Relaxed structures: CoC6N6H3

One point defect at a time was put into CoC6N6H3: H vacancy; N interstitial; Li interstitial. The perfect cell has 32 atoms. Its lattice was held, and the atoms relaxed.

CoC6N6H3 (P-31m), relaxed in r2SCAN:
{"group": "P-31m", "cell": {"a": 6.405, "c": 5.6}, "sites": [["C", "6k", 0, 0.2368, 0.1953], ["Co", "1a", 0, 0, 0], ["H", "3g", 0, 0.5, 0.5], ["N", "6k", 0, 0.3781, 0.3231]]}

CoC6N6H3 (P-31m), relaxed in r2SCAN+rVV10:
{"group": "P-31m", "cell": {"a": 6.301, "c": 5.672}, "sites": [["C", "6k", 0, 0.2393, 0.8067], ["Co", "1a", 0, 0, 0], ["H", "3g", 0, 0.5, 0.5], ["N", "6k", 0, 0.3816, 0.6787]]}

A neutral H vacancy in CoC6N6H3 (P-31m), 32-atom cell, spin-polarized, relaxed in r2SCAN:
{"group": "C2/m", "cell": {"a": 6.405, "b": 11.094, "c": 11.2, "beta": 90.0}, "sites": [["C", "4i", 0.2394, 0, 0.1544], ["C", "4i", 0.2445, 0, 0.6584], ["C", "8j", 0.1145, 0.1182, 0.3494], ["C", "8j", 0.1164, 0.1194, 0.8476], ["Co", "4i", 0.0024, 0, 0.7492], ["H", "2b", 0, 0.5, 0], ["H", "4e", 0.25, 0.25, 0], ["H", "4f", 0.25, 0.25, 0.5], ["N", "4i", 0.0874, 0.5, 0.3827], ["N", "4i", 0.1218, 0.5, 0.9113], ["N", "8j", 0.1842, 0.1887, 0.4133], ["N", "8j", 0.1866, 0.19, 0.9116]]}

A neutral H vacancy in CoC6N6H3 (P-31m), 32-atom cell, spin-polarized, relaxed in PBEsol:
{"group": "C2/m", "cell": {"a": 6.46, "b": 11.19, "c": 11.07, "beta": 90.0}, "sites": [["C", "4i", 0.2361, 0, 0.3454], ["C", "4i", 0.2405, 0, 0.8415], ["C", "8j", 0.1135, 0.1159, 0.1508], ["C", "8j", 0.1139, 0.1173, 0.6522], ["Co", "4i", 0.0014, 0, 0.7504], ["H", "2d", 0, 0.5, 0.5], ["H", "4e", 0.25, 0.25, 0], ["H", "4f", 0.25, 0.25, 0.5], ["N", "4i", 0.0924, 0.5, 0.116], ["N", "4i", 0.124, 0.5, 0.5887], ["N", "8j", 0.1835, 0.1864, 0.0859], ["N", "8j", 0.1845, 0.1882, 0.5877]]}

A neutral H vacancy in CoC6N6H3 (P-31m), 32-atom cell, spin-polarized, relaxed in r2SCAN+rVV10:
{"group": "C2/m", "cell": {"a": 6.301, "b": 10.913, "c": 11.345, "beta": 90.0}, "sites": [["C", "4i", 0.2396, 0, 0.8449], ["C", "4i", 0.2488, 0, 0.3433], ["C", "8j", 0.1136, 0.1198, 0.6514], ["C", "8j", 0.12, 0.1206, 0.154], ["Co", "4i", 0.005, 0, 0.2515], ["H", "2b", 0, 0.5, 0], ["H", "4e", 0.25, 0.25, 0], ["H", "4f", 0.25, 0.25, 0.5], ["N", "4i", 0.0818, 0.5, 0.614], ["N", "4i", 0.1216, 0.5, 0.0888], ["N", "8j", 0.1836, 0.1912, 0.5876], ["N", "8j", 0.1893, 0.1915, 0.0893]]}

A neutral N interstitial in CoC6N6H3 (P-31m), 32-atom cell, spin-polarized, relaxed in r2SCAN:
{"group": "P312", "cell": {"a": 6.405, "c": 11.2}, "sites": [["C", "6l", 0.0092, 0.2368, 0.101], ["C", "6l", 0.2388, 0, 0.5958], ["Co", "1a", 0, 0, 0], ["Co", "1b", 0, 0, 0.5], ["H", "6l", 0.0107, 0.4954, 0.2574], ["N", "1e", "2/3", "1/3", 0], ["N", "6l", 0.0008, 0.3847, 0.6564], ["N", "6l", 0.0194, 0.3753, 0.17]]}

A neutral N interstitial in CoC6N6H3 (P-31m), 32-atom cell, spin-polarized, relaxed in PBEsol:
{"group": "P312", "cell": {"a": 6.46, "c": 11.07}, "sites": [["C", "6l", 0.0002, 0.2345, 0.5959], ["C", "6l", 0.0079, 0.233, 0.1003], ["Co", "1a", 0, 0, 0], ["Co", "1b", 0, 0, 0.5], ["H", "6l", 0.0098, 0.4967, 0.2562], ["N", "1e", "2/3", "1/3", 0], ["N", "6l", 0.0012, 0.3803, 0.6576], ["N", "6l", 0.0174, 0.3731, 0.1691]]}

A neutral N interstitial in CoC6N6H3 (P-31m), 32-atom cell, spin-polarized, relaxed in r2SCAN+rVV10:
{"group": "P312", "cell": {"a": 6.301, "c": 11.345}, "sites": [["C", "6l", 0.0098, 0.239, 0.1004], ["C", "6l", 0.2414, 0.0001, 0.5947], ["Co", "1a", 0, 0, 0], ["Co", "1b", 0, 0, 0.5], ["H", "6l", 0.0112, 0.4941, 0.2581], ["N", "1e", "2/3", "1/3", 0], ["N", "6l", 0.0006, 0.3887, 0.6552], ["N", "6l", 0.0206, 0.3772, 0.1702]]}

A neutral Li interstitial in CoC6N6H3 (P-31m), 32-atom cell, spin-polarized, relaxed in r2SCAN:
{"group": "P312", "cell": {"a": 6.405, "c": 11.2}, "sites": [["C", "6l", 0.0901, 0.4243, 0.6007], ["C", "6l", 0.0955, 0.4227, 0.0902], ["Co", "1c", "1/3", "2/3", 0], ["Co", "1d", "1/3", "2/3", 0.5], ["H", "6l", 0.3259, 0.1357, 0.7477], ["Li", "1a", 0, 0, 0], ["N", "6l", 0.3091, 0.0552, 0.1378], ["N", "6l", 0.3345, 0.045, 0.669]]}

A neutral Li interstitial in CoC6N6H3 (P-31m), 32-atom cell, spin-polarized, relaxed in PBEsol:
{"group": "P312", "cell": {"a": 6.46, "c": 11.07}, "sites": [["C", "6l", 0.0954, 0.4296, 0.6006], ["C", "6l", 0.0994, 0.424, 0.09], ["Co", "1c", "1/3", "2/3", 0], ["Co", "1d", "1/3", "2/3", 0.5], ["H", "6l", 0.3229, 0.1324, 0.7505], ["Li", "1a", 0, 0, 0], ["N", "6l", 0.3045, 0.05, 0.1383], ["N", "6l", 0.3337, 0.0382, 0.6707]]}

A neutral Li interstitial in CoC6N6H3 (P-31m), 32-atom cell, spin-polarized, relaxed in r2SCAN+rVV10:
{"group": "P312", "cell": {"a": 6.301, "c": 11.345}, "sites": [["C", "6l", 0.0874, 0.4215, 0.5998], ["C", "6l", 0.0915, 0.4209, 0.0894], ["Co", "1c", "1/3", "2/3", 0], ["Co", "1d", "1/3", "2/3", 0.5], ["H", "6l", 0.3275, 0.1355, 0.7489], ["Li", "1a", 0, 0, 0], ["N", "6l", 0.3135, 0.0625, 0.137], ["N", "6l", 0.3347, 0.0465, 0.6695]]}
